Crystal record: KGaO2 (I-42d)

This crystal was derived from LiGaO2 (I-42d) by replacing Li by K.

VASP relaxed the cell in HSE06, with PBE PAW potentials (O, K_sv, Ga_d), a 520 eV cutoff, Gaussian smearing of 0.02 eV, 25% exact exchange screened at 0.2 1/Å, and energies, forces and stresses corrected to twice the k-points along each axis by r2SCAN's change. A copy was also relaxed with r2SCAN (VASP) and the machine-learned potential SevenNet-0.

Computing times, on virtual CPUs of a shared Intel Xeon server
Method | k-points | One run
HSE06 (VASP) | 4×4×4 | not given
r2SCAN (VASP) | 8×8×8 | not given
r2SCAN+D3(BJ) (GPAW) | 8×8×8 | 8.1 min on 2 CPUs
mBEEF (VASP) | 8×8×8 | not given
DD-r2SCANH (VASP) | 4×4×4 | not given
HSE06+BSE (VASP) | 7×7×7 | not given
SevenNet-0 | n/a | under 1 s on 1 CPU
One run is the wall time to compute the 8-atom cell from scratch, at fixed geometry with those k-points, plus any analysis of its bands, orbitals and charges, which differs between methods. One run of DD-r2SCANH (VASP) leaves out the run for its permittivity. Semilocal runs correct the energies, forces and stresses of HSE06 (VASP) for a coarse k-mesh, and a single run's time leaves them out. The time of a method with +BSE in its name includes its semilocal bands and screening, but not the run whose gap it borrows.

The cell's proportions changed by 45% as it relaxed. The HSE06 k-mesh is coarse, which can put its gap about 0.05 eV off.

The crystal is tetragonal (I-42d). Its primitive cell in fractional coordinates:
a, b, c = 5.55, 5.55, 5.55 Å; α, β, γ = 119.02°, 119.02°, 91.7°
K 0.75 0.25 0.5
K 0 0 0
O 0.5007 0.625 0.3757
O 0.375 0.7507 0.8757
O 0.2493 0.125 0.6243
O 0.875 0.4993 0.1243
Ga 0.25 0.75 0.5
Ga 0.5 0.5 0

At 0 K, PBEsol in the program Quantum ESPRESSO finds no imaginary vibration at the zone centre, though SevenNet-0 finds it unstable, with imaginary vibration in a supercell of 64 atoms (down to 27i cm⁻¹).

Property | HSE06 | r2SCAN | SevenNet-0
Band gap (eV) | 4.85 | 3.74 | n/a
Formation energy (eV/atom) | −1.939 | −2.065 | −1.883
Volume per atom (Å³) | 15.32 | 15.14 | 15.81
Bulk modulus (GPa) | n/a | n/a | 61
Harmonic-mean electron mass (m_e) | n/a | 0.392 | n/a

In HSE06 the gap is direct; the valence edge is mainly O p; the conduction edge is mainly Ga s and O s. The hybrid DD-r2SCANH in the program VASP disagrees on the band gap, giving 6.51 eV. Excitons were added by the Bethe-Salpeter equation (HSE06+BSE, in VASP), on PBEsol bands moved rigidly to the gap of HSE06. In tests, such excitons' binding energies lay up to 35% above those of published calculations. The ions are held still. In a polar crystal their screening weakens the real binding, at times severalfold if it is well under 1 eV. The equation's k-mesh and limited bands can put its refractive index 5% off, or 10% near the absorption edge. HSE06's gap is often 1 to 3 eV too narrow in a wide-gap crystal, and about 1 eV in a thin film, which puts the excitons too low by as much, and an index up to 15% too high. In HSE06+BSE, the lowest direct exciton's binding energy is 0.56 eV, the lowest bright exciton's energy is 4.29 eV and the mean refractive index at 589 nm is 1.84. The binding energy counts from the smallest direct gap, and that exciton is bright.